Relaxed structures: NbW4Mo5

A uniaxial stress strained NbW4Mo5 along [001]. Positive strain is tensile. The atoms and the rest of the lattice relaxed, so that the only stress is the imposed one.

NbW4Mo5 (P4/mmm), -2% uniaxial strain along [001], relaxed in r2SCAN (VASP):
{"group": "P4/mmm", "cell": {"a": 3.188, "c": 15.562}, "sites": [["Mo", "1d", 0.5, 0.5, 0.5], ["Mo", "2h", 0.5, 0.5, 0.1029], ["Mo", "2h", 0.5, 0.5, 0.3015], ["Nb", "1a", 0, 0, 0], ["W", "2g", 0, 0, 0.2012], ["W", "2g", 0, 0, 0.4005]]}

NbW4Mo5 (P4/mmm), -2% uniaxial strain along [001], relaxed in PBEsol (VASP):
{"group": "P4/mmm", "cell": {"a": 3.167, "c": 15.458}, "sites": [["Mo", "1d", 0.5, 0.5, 0.5], ["Mo", "2h", 0.5, 0.5, 0.1025], ["Mo", "2h", 0.5, 0.5, 0.3014], ["Nb", "1a", 0, 0, 0], ["W", "2g", 0, 0, 0.2012], ["W", "2g", 0, 0, 0.4005]]}

NbW4Mo5 (P4/mmm), -1% uniaxial strain along [001], relaxed in r2SCAN (VASP):
{"group": "P4/mmm", "cell": {"a": 3.18, "c": 15.721}, "sites": [["Mo", "1d", 0.5, 0.5, 0.5], ["Mo", "2h", 0.5, 0.5, 0.1031], ["Mo", "2h", 0.5, 0.5, 0.3015], ["Nb", "1a", 0, 0, 0], ["W", "2g", 0, 0, 0.2013], ["W", "2g", 0, 0, 0.4005]]}

NbW4Mo5 (P4/mmm), -1% uniaxial strain along [001], relaxed in PBEsol (VASP):
{"group": "P4/mmm", "cell": {"a": 3.159, "c": 15.615}, "sites": [["Mo", "1d", 0.5, 0.5, 0.5], ["Mo", "2h", 0.5, 0.5, 0.1027], ["Mo", "2h", 0.5, 0.5, 0.3014], ["Nb", "1a", 0, 0, 0], ["W", "2g", 0, 0, 0.2013], ["W", "2g", 0, 0, 0.4005]]}

NbW4Mo5 (P4/mmm), +1% uniaxial strain along [001], relaxed in r2SCAN (VASP):
{"group": "P4/mmm", "cell": {"a": 3.165, "c": 16.039}, "sites": [["Mo", "1d", 0.5, 0.5, 0.5], ["Mo", "2h", 0.5, 0.5, 0.1036], ["Mo", "2h", 0.5, 0.5, 0.3017], ["Nb", "1a", 0, 0, 0], ["W", "2g", 0, 0, 0.2015], ["W", "2g", 0, 0, 0.4006]]}

NbW4Mo5 (P4/mmm), +1% uniaxial strain along [001], relaxed in PBEsol (VASP):
{"group": "P4/mmm", "cell": {"a": 3.144, "c": 15.931}, "sites": [["Mo", "1d", 0.5, 0.5, 0.5], ["Mo", "2h", 0.5, 0.5, 0.1032], ["Mo", "2h", 0.5, 0.5, 0.3016], ["Nb", "1a", 0, 0, 0], ["W", "2g", 0, 0, 0.2014], ["W", "2g", 0, 0, 0.4006]]}

NbW4Mo5 (P4/mmm), +2% uniaxial strain along [001], relaxed in r2SCAN (VASP):
{"group": "P4/mmm", "cell": {"a": 3.158, "c": 16.197}, "sites": [["Mo", "1d", 0.5, 0.5, 0.5], ["Mo", "2h", 0.5, 0.5, 0.1038], ["Mo", "2h", 0.5, 0.5, 0.3018], ["Nb", "1a", 0, 0, 0], ["W", "2g", 0, 0, 0.2016], ["W", "2g", 0, 0, 0.4006]]}

NbW4Mo5 (P4/mmm), +2% uniaxial strain along [001], relaxed in PBEsol (VASP):
{"group": "P4/mmm", "cell": {"a": 3.136, "c": 16.089}, "sites": [["Mo", "1d", 0.5, 0.5, 0.5], ["Mo", "2h", 0.5, 0.5, 0.1034], ["Mo", "2h", 0.5, 0.5, 0.3016], ["Nb", "1a", 0, 0, 0], ["W", "2g", 0, 0, 0.2015], ["W", "2g", 0, 0, 0.4006]]}

NbW4Mo5 (P4/mmm), +2% uniaxial strain along [001], other dimensions held, relaxed in r2SCAN (VASP):
{"group": "P4/mmm", "cell": {"a": 3.173, "c": 16.197}, "sites": [["Mo", "1d", 0.5, 0.5, 0.5], ["Mo", "2h", 0.5, 0.5, 0.1039], ["Mo", "2h", 0.5, 0.5, 0.3018], ["Nb", "1a", 0, 0, 0], ["W", "2g", 0, 0, 0.2017], ["W", "2g", 0, 0, 0.4007]]}

NbW4Mo5 (P4/mmm), +2% uniaxial strain along [001], other dimensions held, relaxed in PBEsol (VASP):
{"group": "P4/mmm", "cell": {"a": 3.151, "c": 16.089}, "sites": [["Mo", "1d", 0.5, 0.5, 0.5], ["Mo", "2h", 0.5, 0.5, 0.1035], ["Mo", "2h", 0.5, 0.5, 0.3017], ["Nb", "1a", 0, 0, 0], ["W", "2g", 0, 0, 0.2016], ["W", "2g", 0, 0, 0.4007]]}
